Relaxed structures: GaAl3B2P6

In GaAl3B2P6, one Al atom in 9 (site 2 of 3) was replaced by Ni, Ge or Sn. All runs used one cell of 36 atoms, in which the atoms and the lattice relaxed.

Ni substituting for Al (site 2 of 3) in GaAl3B2P6 (Cm), 1 in 9, spin-polarized, relaxed in PBE (VASP):
36
Lattice="-6.7991 5.319 -0.0439 6.7991 5.319 0.0439 2.3037 0 -8.5064" pbc="T T T"
Al -0.832 5.319 -8.064
Al 5.784 3.589 -7.994
Al 5.784 7.049 -7.994
Al 2.934 1.848 -7.576
Al 2.934 8.789 -7.576
Ni 3.063 5.319 -7.531
P 2.825 3.699 -6.076
P -4.003 5.319 -6.134
P 2.825 6.939 -6.076
P -0.836 5.319 -5.672
P 5.965 3.546 -5.622
P 5.965 7.092 -5.622
Ga 0.626 3.552 -5.142
Ga 7.414 5.319 -5.093
Ga 0.626 7.086 -5.142
B -2.622 5.319 -4.697
B 4.189 3.571 -4.629
B 4.189 7.067 -4.629
P -2.792 3.551 -3.568
P -2.792 7.087 -3.568
P 4.033 5.319 -3.491
P 1.221 3.533 -2.877
P -5.571 5.319 -2.915
P 1.221 7.105 -2.877
B 2.252 1.77 -2.475
B 2.248 5.319 -2.496
B 2.252 8.868 -2.475
Al -0.977 3.582 -1.933
Al 5.839 5.319 -1.879
Al -0.977 7.056 -1.933
P -1.194 1.784 -0.484
P -4.311 3.565 -0.526
P 2.328 5.319 -0.53
P -4.311 7.073 -0.526
P -1.194 8.854 -0.484
P -0.967 5.319 -0.406

Ge substituting for Al (site 2 of 3) in GaAl3B2P6 (Cm), 1 in 9, relaxed in PBE (VASP):
36
Lattice="-6.8334 5.4649 -0.0441 6.8334 5.4649 0.0441 2.3145 0 -8.4021" pbc="T T T"
Al 5.899 3.618 -7.9
Al -0.945 5.465 -7.943
Al 5.899 7.312 -7.9
Al 2.947 1.798 -7.482
Al 2.947 9.132 -7.482
Ge 2.947 5.465 -7.445
P 2.791 3.62 -6.006
P -4.039 5.465 -6.043
P 2.791 7.309 -6.006
P -0.837 5.465 -5.568
P 5.996 3.648 -5.527
P 5.996 7.282 -5.527
Ga 0.576 3.647 -5.041
Ga 7.428 5.465 -5.012
Ga 0.576 7.283 -5.041
B 4.192 3.659 -4.571
B -2.645 5.465 -4.609
B 4.192 7.27 -4.571
P -2.806 3.646 -3.534
P 4.021 5.465 -3.476
P -2.806 7.284 -3.534
P -5.553 5.465 -2.861
P 1.284 3.641 -2.811
P 1.284 7.289 -2.811
B 2.276 1.817 -2.449
B 2.254 5.465 -2.434
B 2.276 9.113 -2.449
Al -0.948 3.629 -1.962
Al -0.948 7.301 -1.962
Al 5.884 5.465 -1.915
P -1.16 1.817 -0.534
P -4.324 3.651 -0.505
P -1.144 5.465 -0.529
P -4.324 7.279 -0.505
P -1.16 9.113 -0.534
P 2.525 5.465 -0.433

Sn substituting for Al (site 2 of 3) in GaAl3B2P6 (Cm), 1 in 9, relaxed in PBE (VASP):
36
Lattice="-6.8554 5.4858 -0.0416 6.8554 5.4858 0.0416 2.3253 0 -8.4615" pbc="T T T"
Al 5.945 3.619 -7.963
Al -0.997 5.486 -7.993
Al 5.945 7.353 -7.963
Al 2.966 1.791 -7.52
Sn 2.938 5.486 -7.531
Al 2.966 9.18 -7.52
P -4.046 5.486 -6.075
P 2.78 3.547 -5.98
P 2.78 7.424 -5.98
P 6.009 3.665 -5.573
P -0.834 5.486 -5.61
P 6.009 7.307 -5.573
Ga 0.559 3.647 -5.052
Ga 0.559 7.324 -5.052
Ga 7.454 5.486 -5.04
B 4.212 3.652 -4.591
B -2.646 5.486 -4.641
B 4.212 7.319 -4.591
P -2.807 3.656 -3.552
P -2.807 7.316 -3.552
P 4.052 5.486 -3.516
P -5.566 5.486 -2.876
P 1.295 3.655 -2.824
P 1.295 7.316 -2.824
B 2.289 1.826 -2.463
B 2.291 5.486 -2.48
B 2.289 9.146 -2.463
Al -0.948 3.62 -1.996
Al -0.948 7.352 -1.996
Al 5.909 5.486 -1.92
P -1.274 5.486 -0.652
P -1.141 1.831 -0.532
P -4.352 3.651 -0.503
P 2.647 5.486 -0.507
P -4.352 7.32 -0.503
P -1.141 9.141 -0.532
